Relaxed structures: PtSSe

In a sheet of PtSSe, a fraction x of the S atoms was replaced by Te. Every composition used one cell of 12 atoms with 4 of these sites, and the atoms and the in-plane lattice relaxed.

A sheet of Pt4TeS3Se4, relaxed in PBEsol (VASP):
12
Lattice="3.662 -6.3427 0 3.662 6.3427 0 0 0 15.6211" pbc="T T F"
Se 1.831 -3.171 6.412
Se 0.009 0.005 6.583
Se 3.653 0.005 6.583
Se 1.831 3.161 6.583
Pt 3.62 -4.204 7.854
Pt 1.831 -1.105 7.854
Pt 5.493 -1.057 7.867
Pt 3.704 2.138 7.854
S 3.65 -2.121 9.019
S 5.493 1.071 9.019
S 3.674 4.221 9.019
Te 1.831 1.057 9.365

A sheet of Pt2TeSSe2, relaxed in PBEsol (VASP):
12
Lattice="3.7142 -6.4337 0 3.7147 6.434 0 0 0 15.6696" pbc="T T F"
Se 5.564 -3.212 6.471
Se 7.421 0.005 6.471
Se 1.867 -3.222 6.638
Se 3.724 -0.005 6.638
Pt 3.76 -4.315 7.851
Pt 5.617 -1.098 7.851
Pt 1.815 -1.048 7.868
Pt 3.673 2.169 7.868
S 1.845 1.08 8.987
S 3.702 4.297 8.987
Te 3.722 -2.149 9.338
Te 5.579 1.068 9.338

A sheet of Pt4Te3SSe4, relaxed in PBEsol (VASP):
12
Lattice="3.7735 -6.5358 0 3.7735 6.5358 0 0 0 15.718" pbc="T T F"
Se 1.887 -3.259 6.531
Se 0.008 -0.004 6.531
Se 3.766 -0.004 6.531
Se 1.887 3.268 6.696
Pt 1.887 -1.089 7.845
Pt 3.726 -4.384 7.868
Pt 5.66 -1.035 7.868
Pt 3.821 2.151 7.868
S 5.66 1.089 8.953
Te 3.764 -2.173 9.304
Te 1.887 1.078 9.304
Te 3.783 4.363 9.304
